Computed properties of HfRuFe4 (F-43m)

This crystal was derived from TaRuNi4 (F-43m) by replacing Ni by Fe, then replacing Ta by Hf.

Our DFT code relaxed the cell in r2SCAN, with our DFT code's soft PAW datasets, plane waves to 500 eV, Gaussian smearing of 0.1 eV. That geometry also served for PBEsol+SOC (VASP). A copy was also relaxed with the hybrid HSE06 (our DFT code) and PBEsol (our DFT code).

Computing times, on virtual CPUs of a shared AMD EPYC server
Method | k-points | One run
r2SCAN (our DFT code) | 10×10×10 | 99 s on 1 CPU
r2SCAN (VASP) | 10×10×10 | not given
PBEsol (our DFT code) | 10×10×10 | 52 s on 1 CPU
PBEsol+SOC (VASP) | 10×10×10 | not given
TPSS (VASP) | 10×10×10 | not given
TM (VASP) | 10×10×10 | not given
HSE06 (our DFT code) | 8×8×8 | 65 s on 12 CPUs
PBEsol+DMFT (w2dynamics) | 16×16×16 | not given
One run is the wall time to compute the 6-atom cell from scratch, at fixed geometry with those k-points, plus any analysis of its bands, orbitals and charges, which differs between methods. DMFT's k-points and times are for primitive cells, which can have fewer atoms, and one run covers its bands and all the iterations of its loop.

r2SCAN tends to overstate a metal's moments. HSE06 tends to make a metal's bands too wide and its moments too large, so a GGA is often nearer to measurement. The density of states is a broadened average over interpolated bands, and can be 20% or more from the value at the Fermi level itself. Bulk HfRuFe4 was computed with parallel spins. At its relaxed geometry under PBEsol, one antiparallel start ends about 65 meV per magnetic atom higher, and no other order was tried. That test may not hold for r2SCAN, which finds much larger moments.

Cubic, F-43m (No. 216), with a = 6.886 Å
Fe 16e (0.125, 0.125, 0.625)
Ru 4c (1/4, 1/4, 1/4)
Hf 4a (0, 0, 0)

Property | Method and value
Formation energy (eV/atom) | r2SCAN gives −0.160, HSE06 gives −0.175, PBEsol gives −0.146
Spin moment per atom (μB) | r2SCAN gives 1.87, HSE06 gives 2.01, PBEsol gives 1.38, PBEsol+SOC gives 1.60
Volume per atom (Å³) | r2SCAN gives 13.61, HSE06 gives 14.10, PBEsol gives 12.66
Bulk modulus (GPa) | HSE06 gives 169, PBEsol gives 175
Density of states at E_F (states/eV per atom) | r2SCAN gives 0.51, HSE06 gives 0.24, PBEsol gives 1.33, PBEsol+SOC gives 1.12
Shear modulus (GPa) | HSE06 gives 90, PBEsol gives 96

It has no band gap in r2SCAN. It has none in HSE06 either. Dynamical mean-field theory (PBEsol+DMFT in w2dynamics; U = 6.6 eV and J = 0.82 eV on Fe d; U = 4.7 eV and J = 0.62 eV on Ru d) describes the paramagnet at 600 K. Such results depend on U and J. The paramagnet is a metal whose quasiparticles are damped, so its mass enhancement is rough. It has a mass enhancement of 3.1 and unscreened d moments of up to 1.4 μB.

At 0 K, r2SCAN finds no imaginary vibration at the zone centre.